Relaxed structures: ReSTe

In ReSTe, every Re atom was replaced by Mo, Hf or W. Each began in the structure of ReSTe, and the atoms and the lattice relaxed within its symmetry.

ReSTe (F-43m), relaxed in PBEsol (VASP):
{"group": "F-43m", "cell": {"a": 10.032}, "sites": [["Re", "16e", 0.0978, 0.0978, 0.9022], ["S", "16e", 0.1303, 0.1303, 0.1303], ["Te", "16e", 0.1269, 0.1269, 0.6269]]}

ReSTe (F-43m), relaxed in LDA (Quantum ESPRESSO):
{"group": "F-43m", "cell": {"a": 9.971}, "sites": [["Re", "16e", 0.0976, 0.0976, 0.9024], ["S", "16e", 0.1304, 0.1304, 0.1304], ["Te", "16e", 0.1261, 0.1261, 0.6261]]}

MoSTe (F-43m), relaxed in PBEsol (VASP):
{"group": "F-43m", "cell": {"a": 10.143}, "sites": [["Mo", "16e", 0.0971, 0.0971, 0.9029], ["S", "16e", 0.1299, 0.1299, 0.1299], ["Te", "16e", 0.129, 0.129, 0.629]]}

MoSTe (F-43m), relaxed in LDA (Quantum ESPRESSO):
{"group": "F-43m", "cell": {"a": 10.068}, "sites": [["Mo", "16e", 0.1528, 0.1528, 0.1528], ["S", "16e", 0.1196, 0.1196, 0.3804], ["Te", "16e", 0.122, 0.122, 0.878]]}

HfSTe (F-43m), relaxed in LDA (Quantum ESPRESSO):
{"group": "F-43m", "cell": {"a": 10.748}, "sites": [["Hf", "16e", 0.1322, 0.1322, 0.1322], ["S", "16e", 0.1341, 0.1341, 0.3659], ["Te", "16e", 0.1327, 0.1327, 0.8673]]}

WSTe (F-43m), relaxed in LDA (Quantum ESPRESSO):
{"group": "F-43m", "cell": {"a": 10.083}, "sites": [["S", "16e", 0.1193, 0.1193, 0.3807], ["Te", "16e", 0.1229, 0.1229, 0.8771], ["W", "16e", 0.1519, 0.1519, 0.1519]]}

WSTe (F-43m), held on the lattice of ReSTe, relaxed in PBEsol (VASP):
{"group": "F-43m", "cell": {"a": 10.031}, "sites": [["S", "16e", 0.118, 0.118, 0.382], ["Te", "16e", 0.1237, 0.1237, 0.8763], ["W", "16e", 0.1515, 0.1515, 0.1515]]}

WSTe (F-43m), held on the lattice of ReSTe, relaxed in LDA (Quantum ESPRESSO):
{"group": "F-43m", "cell": {"a": 9.971}, "sites": [["S", "16e", 0.1323, 0.1323, 0.1323], ["Te", "16e", 0.1254, 0.1254, 0.6254], ["W", "16e", 0.0987, 0.0987, 0.9013]]}
